Monoclinic Al2SeS from first principles

Al2SeS was modelled from In2SeS (Cm; itself made from InSe by substitution) by replacing In by Al.

GPAW relaxed the cell in PBE+D3(BJ), with GPAW's PBE PAW data sets, plane waves to 550 eV, Gaussian smearing of 0.02 eV, D3(BJ) dispersion. That geometry also served for the hybrid HSE06@PBE (GPAW). A copy was also relaxed with the machine-learned potential PET-OMat-S+D3(BJ).

Computing times, on virtual CPUs of a shared server
Method | k-points | One run
PBE+D3(BJ) (GPAW) | 6×6×6 | 4.2 min on 6 CPUs
r2SCAN+rVV10 (VASP) | 6×6×6 | not given
HSE06@PBE (GPAW) | 3×3×3 | 6.4 min on 2 CPUs
PET-OMat-S+D3(BJ) | n/a | under 1 s on 1 CPU
One run is the wall time to compute the 12-atom cell from scratch, at fixed geometry with those k-points, plus any analysis of its bands, orbitals and charges, which differs between methods.

The HSE06@PBE k-mesh misses a band edge, which was reached by a step of 0.37 eV along the PBE+D3(BJ) bands. The formation energy's elemental references include the S8 molecule.

The crystal is monoclinic (Cm). Its primitive cell in POSCAR format:
Al2SeS
1.0
0 -3.6439 0
8.078 1.822 -0.0901
1.2026 1.822 9.3645
S Se Al
3 3 6
Direct
0.8317 0.879 0.7845
0.168 0.8776 0.4585
0.7586 0.4533 0.0639
0.1062 0.4809 0.7315
0.4342 0.4768 0.3916
0.4882 0.8537 0.1228
0.1472 0.3258 0.9686
0.9997 0.0059 0.9935
0.4812 0.3293 0.633
0.3367 0.009 0.6643
0.8098 0.324 0.2956
0.6693 0.004 0.3345

Method | Band gap (eV) | Formation energy (eV/atom) | Volume per atom (Å³) | Bulk modulus (GPa)
PBE+D3(BJ) | 1.25 | −0.784 | 23.00 | n/a
HSE06@PBE | 1.98 | n/a | n/a | n/a
PET-OMat-S+D3(BJ) | n/a | −0.780 | 22.93 | 31

In PBE+D3(BJ) the gap is indirect; the valence edge is mainly S p and Se p.

At 0 K, PET-OMat-S+D3(BJ) finds no imaginary vibration in a supercell of 24 atoms.